Relaxed structures: GaBN2

Films of GaBN2 with (11-20) faces were cut to different thicknesses. Each has the bulk's composition, and bare surfaces. Indices refer to the conventional cell of the ordered crystal (P3m1). The in-plane lattice was held at the bulk's, and all atoms relaxed.

The (11-20) surface of GaBN2 (P3m1), 4.3 Å film, relaxed in r2SCAN (VASP):
12
Lattice="4.7862 0 0 0 4.9997 0 0 0 15.8733" pbc="T T F"
N 3.871 2.478 6.383
Ga 0.073 4.038 6.478
N 1.919 4.096 6.663
B 2.541 2.745 6.812
N 1.931 1.704 7.937
Ga 4.746 1.665 7.937
B 2.438 4.952 7.937
N 3.992 4.962 7.937
B 2.541 2.745 9.061
N 1.919 4.096 9.21
Ga 0.073 4.038 9.395
N 3.871 2.478 9.49

The (11-20) surface of GaBN2 (P3m1), 4.3 Å film, relaxed in PBEsol (VASP):
12
Lattice="4.7841 0 0 0 4.9768 0 0 0 15.8733" pbc="T T F"
N 3.871 2.467 6.387
Ga 0.076 4.02 6.488
N 1.916 4.079 6.667
B 2.538 2.728 6.821
N 1.935 1.679 7.937
Ga 4.752 1.66 7.937
B 2.429 4.944 7.937
N 3.984 4.944 7.937
B 2.538 2.728 9.052
N 1.916 4.079 9.206
Ga 0.076 4.02 9.386
N 3.871 2.467 9.487

The (11-20) surface of GaBN2 (P3m1), 5.7 Å film, relaxed in r2SCAN (VASP):
16
Lattice="4.7862 0 0 0 4.9997 0 0 0 17.31" pbc="T T F"
N 3.894 2.527 6.278
Ga 0.082 4.056 6.461
B 2.538 2.664 6.768
N 1.896 4.008 6.768
B 2.528 0.177 7.338
N 1.863 1.503 7.33
N 3.957 0.03 7.81
Ga 4.781 1.699 7.751
N 3.957 2.53 9.5
Ga 4.781 4.199 9.559
B 2.528 2.677 9.972
N 1.863 4.003 9.98
B 2.538 0.164 10.542
N 1.896 1.508 10.542
Ga 0.082 1.556 10.849
N 3.894 0.027 11.032

The (11-20) surface of GaBN2 (P3m1), 5.7 Å film, relaxed in PBEsol (VASP):
16
Lattice="4.7841 0 0 0 4.9768 0 0 0 17.31" pbc="T T F"
N 3.893 2.51 6.282
Ga 0.082 4.035 6.467
B 2.536 2.652 6.777
N 1.894 3.994 6.764
B 2.524 0.174 7.358
N 1.863 1.502 7.357
N 3.955 0.029 7.815
Ga 4.782 1.694 7.758
N 3.955 2.517 9.495
Ga 4.782 4.182 9.552
B 2.524 2.663 9.952
N 1.863 3.99 9.953
B 2.536 0.164 10.533
N 1.894 1.505 10.546
Ga 0.082 1.547 10.843
N 3.893 0.022 11.028

The (11-20) surface of GaBN2 (P3m1), 7.2 Å film, relaxed in r2SCAN (VASP):
20
Lattice="4.7862 0 0 0 4.9997 0 0 0 18.7467" pbc="T T F"
N 3.828 2.49 6.345
Ga 0.04 4.038 6.459
N 1.852 4.048 6.838
B 2.536 2.726 6.919
Ga 0.002 1.678 7.806
N 3.992 4.992 7.852
N 1.957 1.692 7.983
B 2.455 4.971 7.977
B 2.493 2.463 9.373
N 4.018 2.479 9.373
Ga 0.05 4.19 9.373
N 1.994 4.263 9.373
N 1.957 1.692 10.764
B 2.455 4.971 10.769
Ga 0.002 1.678 10.941
N 3.992 4.992 10.894
B 2.536 2.726 11.828
N 1.852 4.048 11.908
Ga 0.04 4.038 12.287
N 3.828 2.49 12.402

The (11-20) surface of GaBN2 (P3m1), 7.2 Å film, relaxed in PBEsol (VASP):
20
Lattice="4.7841 0 0 0 4.9768 0 0 0 18.7467" pbc="T T F"
N 3.828 2.476 6.351
Ga 0.042 4.019 6.471
N 1.85 4.029 6.847
B 2.534 2.707 6.927
Ga 0.006 1.673 7.812
N 3.987 4.971 7.857
N 1.959 1.671 7.988
B 2.449 4.96 7.98
B 2.486 2.476 9.373
N 4.015 2.47 9.373
Ga 0.054 4.172 9.373
N 1.998 4.226 9.373
N 1.959 1.671 10.759
B 2.449 4.96 10.767
Ga 0.006 1.673 10.935
N 3.987 4.971 10.89
B 2.534 2.707 11.819
N 1.85 4.029 11.899
Ga 0.042 4.019 12.276
N 3.828 2.476 12.396

The (11-20) surface of GaBN2 (P3m1), 8.6 Å film, relaxed in r2SCAN (VASP):
24
Lattice="4.7862 0 0 0 4.9997 0 0 0 20.1833" pbc="T T F"
N 3.802 2.489 6.33
Ga 0.02 4.034 6.455
B 2.517 2.706 6.937
N 1.822 4.028 6.894
Ga 4.783 1.676 7.773
N 3.979 4.995 7.841
N 1.945 1.66 7.971
B 2.448 4.992 7.978
N 4.029 2.496 9.335
B 2.514 2.495 9.441
Ga 0.059 4.194 9.352
N 1.997 4.232 9.448
N 1.997 1.732 10.735
B 2.514 4.995 10.743
Ga 0.059 1.694 10.832
N 4.029 4.996 10.849
B 2.448 2.492 12.205
N 1.945 4.16 12.212
N 3.979 2.496 12.342
Ga 4.783 4.175 12.411
B 2.517 0.206 13.247
N 1.822 1.528 13.289
Ga 0.02 1.534 13.728
N 3.802 4.989 13.854

The (11-20) surface of GaBN2 (P3m1), 8.6 Å film, relaxed in PBEsol (VASP):
24
Lattice="4.7841 0 0 0 4.9768 0 0 0 20.1833" pbc="T T F"
N 3.802 2.476 6.34
Ga 0.022 4.016 6.47
B 2.517 2.691 6.949
N 1.82 4.012 6.906
Ga 0.002 1.67 7.783
N 3.973 4.974 7.849
N 1.948 1.649 7.989
B 2.441 4.974 7.994
N 4.025 2.484 9.338
B 2.504 2.49 9.434
Ga 0.061 4.175 9.353
N 1.999 4.203 9.449
B 2.504 0.002 10.75
N 1.999 1.715 10.734
Ga 0.061 1.686 10.83
N 4.025 4.973 10.846
B 2.441 2.485 12.189
N 1.948 4.137 12.195
N 3.973 2.486 12.334
Ga 0.002 4.158 12.4
B 2.517 0.203 13.234
N 1.82 1.524 13.277
Ga 0.022 1.528 13.714
N 3.802 4.965 13.844
